Relaxed structures: Ca2Cu4AlGe3

In Ca2Cu4AlGe3, one Cu atom in 12 (site 2 of 3) was replaced by Fe or Co. All runs used one cell of 30 atoms, in which the atoms and the lattice relaxed.

Ca2Cu4AlGe3 (C222), relaxed in HSE12s:
{"group": "C222", "cell": {"a": 5.747, "b": 5.753, "c": 10.642}, "sites": [["Al", "2c", 0, 0.5, 0.5], ["Ca", "4k", 0.25, 0.25, 0.2411], ["Cu", "2a", 0, 0, 0], ["Cu", "2b", 0, 0.5, 0], ["Cu", "4k", 0.25, 0.25, 0.6396], ["Ge", "2d", 0, 0, 0.5], ["Ge", "4k", 0.25, 0.25, 0.8685]]}

Fe substituting for Cu (site 2 of 3) in Ca2Cu4AlGe3 (C222), 1 in 12, spin-polarized, relaxed in r2SCAN:
{"group": "C222", "cell": {"a": 5.723, "b": 17.129, "c": 10.478}, "sites": [["Al", "2c", 0, 0.5, 0.5], ["Al", "4h", 0, 0.1669, 0.5], ["Ca", "4k", 0.25, 0.25, 0.2425], ["Ca", "8l", 0.2458, 0.0839, 0.7555], ["Cu", "2a", 0, 0, 0], ["Cu", "4g", 0, 0.1676, 0], ["Cu", "4g", 0, 0.3324, 0], ["Cu", "4k", 0.25, 0.25, 0.6382], ["Cu", "8l", 0.2488, 0.4169, 0.3621], ["Fe", "2b", 0, 0.5, 0], ["Ge", "2d", 0, 0, 0.5], ["Ge", "4h", 0, 0.3333, 0.5], ["Ge", "4k", 0.25, 0.25, 0.8671], ["Ge", "8l", 0.2449, 0.4176, 0.1309]]}

Fe substituting for Cu (site 2 of 3) in Ca2Cu4AlGe3 (C222), 1 in 12, spin-polarized, relaxed in PBEsol:
{"group": "C222", "cell": {"a": 5.686, "b": 17.05, "c": 10.367}, "sites": [["Al", "2c", 0, 0.5, 0.5], ["Al", "4h", 0, 0.167, 0.5], ["Ca", "4k", 0.25, 0.25, 0.2411], ["Ca", "8l", 0.2455, 0.0843, 0.7565], ["Cu", "2a", 0, 0, 0], ["Cu", "4g", 0, 0.1661, 0], ["Cu", "4g", 0, 0.3342, 0], ["Cu", "4k", 0.25, 0.25, 0.6392], ["Cu", "8l", 0.2488, 0.4168, 0.3613], ["Fe", "2b", 0, 0.5, 0], ["Ge", "2d", 0, 0, 0.5], ["Ge", "4h", 0, 0.3331, 0.5], ["Ge", "4k", 0.25, 0.25, 0.8687], ["Ge", "8l", 0.2403, 0.4195, 0.1296]]}

Fe substituting for Cu (site 2 of 3) in Ca2Cu4AlGe3 (C222), 1 in 12, spin-polarized, relaxed in HSE06:
{"group": "C222", "cell": {"a": 5.736, "b": 17.186, "c": 10.67}, "sites": [["Al", "2c", 0, 0.5, 0.5], ["Al", "4h", 0, 0.1676, 0.5], ["Ca", "4k", 0.25, 0.25, 0.2415], ["Ca", "8l", 0.2462, 0.0836, 0.756], ["Cu", "2a", 0, 0, 0], ["Cu", "4g", 0, 0.167, 0], ["Cu", "4g", 0, 0.3322, 0], ["Cu", "4k", 0.25, 0.25, 0.6404], ["Cu", "8l", 0.249, 0.4165, 0.3614], ["Fe", "2b", 0, 0.5, 0], ["Ge", "2d", 0, 0, 0.5], ["Ge", "4h", 0, 0.3331, 0.5], ["Ge", "4k", 0.25, 0.25, 0.8675], ["Ge", "8l", 0.2466, 0.4169, 0.1332]]}

Fe substituting for Cu (site 2 of 3) in Ca2Cu4AlGe3 (C222), 1 in 12, spin-polarized, relaxed in HSE12s (doubtful):
{"group": "C222", "cell": {"a": 5.743, "b": 17.23, "c": 10.748}, "sites": [["Al", "2c", 0, 0.5, 0.5], ["Al", "4h", 0, 0.1679, 0.5], ["Ca", "4k", 0.25, 0.25, 0.2418], ["Ca", "8l", 0.2485, 0.0835, 0.7557], ["Cu", "2a", 0, 0, 0], ["Cu", "4g", 0, 0.1671, 0], ["Cu", "4g", 0, 0.3326, 0], ["Cu", "4k", 0.25, 0.25, 0.6409], ["Cu", "8l", 0.25, 0.0838, 0.3616], ["Fe", "2b", 0, 0.5, 0], ["Ge", "2d", 0, 0, 0.5], ["Ge", "4h", 0, 0.333, 0.5], ["Ge", "4k", 0.25, 0.25, 0.8681], ["Ge", "8l", 0.248, 0.0848, 0.1351]]}

Co substituting for Cu (site 2 of 3) in Ca2Cu4AlGe3 (C222), 1 in 12, spin-polarized, relaxed in r2SCAN:
{"group": "C222", "cell": {"a": 5.714, "b": 17.147, "c": 10.432}, "sites": [["Al", "2c", 0, 0.5, 0.5], ["Al", "4h", 0, 0.1668, 0.5], ["Ca", "4k", 0.25, 0.25, 0.2414], ["Ca", "8l", 0.2466, 0.084, 0.757], ["Co", "2b", 0, 0.5, 0], ["Cu", "2a", 0, 0, 0], ["Cu", "4g", 0, 0.1665, 0], ["Cu", "4g", 0, 0.3338, 0], ["Cu", "4k", 0.25, 0.25, 0.6384], ["Cu", "8l", 0.2488, 0.4169, 0.3619], ["Ge", "2d", 0, 0, 0.5], ["Ge", "4h", 0, 0.3332, 0.5], ["Ge", "4k", 0.25, 0.25, 0.8684], ["Ge", "8l", 0.2405, 0.4194, 0.1293]]}

Co substituting for Cu (site 2 of 3) in Ca2Cu4AlGe3 (C222), 1 in 12, spin-polarized, relaxed in PBEsol:
{"group": "C222", "cell": {"a": 5.68, "b": 17.05, "c": 10.347}, "sites": [["Al", "2c", 0, 0.5, 0.5], ["Al", "4h", 0, 0.1668, 0.5], ["Ca", "4k", 0.25, 0.25, 0.2407], ["Ca", "8l", 0.2457, 0.0845, 0.7568], ["Co", "2b", 0, 0.5, 0], ["Cu", "2a", 0, 0, 0], ["Cu", "4g", 0, 0.1649, 0], ["Cu", "4g", 0, 0.3347, 0], ["Cu", "4k", 0.25, 0.25, 0.6393], ["Cu", "8l", 0.2485, 0.4169, 0.361], ["Ge", "2d", 0, 0, 0.5], ["Ge", "4h", 0, 0.3331, 0.5], ["Ge", "4k", 0.25, 0.25, 0.8695], ["Ge", "8l", 0.2385, 0.4204, 0.129]]}

Co substituting for Cu (site 2 of 3) in Ca2Cu4AlGe3 (C222), 1 in 12, spin-polarized, relaxed in HSE06:
{"group": "C222", "cell": {"a": 5.749, "b": 17.213, "c": 10.597}, "sites": [["Al", "2c", 0, 0.5, 0.5], ["Al", "4h", 0, 0.1666, 0.5], ["Ca", "4k", 0.25, 0.25, 0.2415], ["Ca", "8l", 0.2476, 0.0836, 0.7587], ["Co", "2b", 0, 0.5, 0], ["Cu", "2a", 0, 0, 0], ["Cu", "4g", 0, 0.1679, 0], ["Cu", "4g", 0, 0.3322, 0], ["Cu", "4k", 0.25, 0.25, 0.6388], ["Cu", "8l", 0.249, 0.4169, 0.3606], ["Ge", "2d", 0, 0, 0.5], ["Ge", "4h", 0, 0.3335, 0.5], ["Ge", "4k", 0.25, 0.25, 0.8668], ["Ge", "8l", 0.2454, 0.4176, 0.13]]}
